Relaxed structures: Sc3NiGa3Si2

In Sc3NiGa3Si2, every Ni atom was replaced by Pt or Au. Each began in the structure of Sc3NiGa3Si2, and the atoms and the lattice relaxed within its symmetry.

Sc3NiGa3Si2 (P-62m), relaxed in r2SCAN (our DFT code):
{"group": "P-62m", "cell": {"a": 6.539, "c": 3.937}, "sites": [["Ga", "3g", 0, 0.7595, 0.5], ["Ni", "1a", 0, 0, 0], ["Sc", "3f", 0, 0.408, 0], ["Si", "2d", "1/3", "2/3", 0.5]]}

Sc3NiGa3Si2 (P-62m), relaxed in PBEsol (our DFT code):
{"group": "P-62m", "cell": {"a": 6.502, "c": 3.903}, "sites": [["Ga", "3g", 0, 0.7591, 0.5], ["Ni", "1a", 0, 0, 0], ["Sc", "3f", 0, 0.409, 0], ["Si", "2d", "1/3", "2/3", 0.5]]}

Sc3NiGa3Si2 (P-62m), relaxed in WC (Quantum ESPRESSO):
{"group": "P-62m", "cell": {"a": 6.514, "c": 3.904}, "sites": [["Ga", "3g", 0, 0.7588, 0.5], ["Ni", "1a", 0, 0, 0], ["Sc", "3f", 0, 0.4081, 0], ["Si", "2d", "1/3", "2/3", 0.5]]}

Sc3NiGa3Si2 (P-62m), relaxed in r2SCAN-L (VASP):
{"group": "P-62m", "cell": {"a": 6.542, "c": 3.93}, "sites": [["Ga", "3g", 0, 0.7586, 0.5], ["Ni", "1a", 0, 0, 0], ["Sc", "3f", 0, 0.4083, 0], ["Si", "2d", "1/3", "2/3", 0.5]]}

Sc3NiGa3Si2 (P-62m), relaxed in LAK (VASP):
{"group": "P-62m", "cell": {"a": 6.584, "c": 3.98}, "sites": [["Ga", "3g", 0, 0.7598, 0.5], ["Ni", "1a", 0, 0, 0], ["Sc", "3f", 0, 0.4112, 0], ["Si", "2d", "1/3", "2/3", 0.5]]}

Sc3PtGa3Si2 (P-62m), relaxed in PBEsol (our DFT code):
{"group": "P-62m", "cell": {"a": 6.568, "c": 3.998}, "sites": [["Ga", "3g", 0, 0.7504, 0.5], ["Pt", "1a", 0, 0, 0], ["Sc", "3f", 0, 0.4195, 0], ["Si", "2d", "1/3", "2/3", 0.5]]}

Sc3PtGa3Si2 (P-62m), relaxed in r2SCAN-L (VASP):
{"group": "P-62m", "cell": {"a": 6.604, "c": 4.03}, "sites": [["Ga", "3g", 0, 0.7491, 0.5], ["Pt", "1a", 0, 0, 0], ["Sc", "3f", 0, 0.4194, 0], ["Si", "2d", "1/3", "2/3", 0.5]]}

Sc3AuGa3Si2 (P-62m), relaxed in PBEsol (our DFT code):
{"group": "P-62m", "cell": {"a": 6.628, "c": 4.03}, "sites": [["Au", "1a", 0, 0, 0], ["Ga", "3g", 0, 0.7444, 0.5], ["Sc", "3f", 0, 0.4224, 0], ["Si", "2d", "1/3", "2/3", 0.5]]}

Sc3AuGa3Si2 (P-62m), relaxed in WC (Quantum ESPRESSO):
{"group": "P-62m", "cell": {"a": 6.644, "c": 4.028}, "sites": [["Au", "1a", 0, 0, 0], ["Ga", "3g", 0, 0.7435, 0.5], ["Sc", "3f", 0, 0.4215, 0], ["Si", "2d", "1/3", "2/3", 0.5]]}

Sc3AuGa3Si2 (P-62m), relaxed in r2SCAN-L (VASP):
{"group": "P-62m", "cell": {"a": 6.678, "c": 4.055}, "sites": [["Au", "1a", 0, 0, 0], ["Ga", "3g", 0, 0.741, 0.5], ["Sc", "3f", 0, 0.4209, 0], ["Si", "2d", "1/3", "2/3", 0.5]]}

Sc3AuGa3Si2 (P-62m), relaxed in LAK (VASP):
{"group": "P-62m", "cell": {"a": 6.718, "c": 4.099}, "sites": [["Au", "1a", 0, 0, 0], ["Ga", "3g", 0, 0.7449, 0.5], ["Sc", "3f", 0, 0.4214, 0], ["Si", "2d", "1/3", "2/3", 0.5]]}
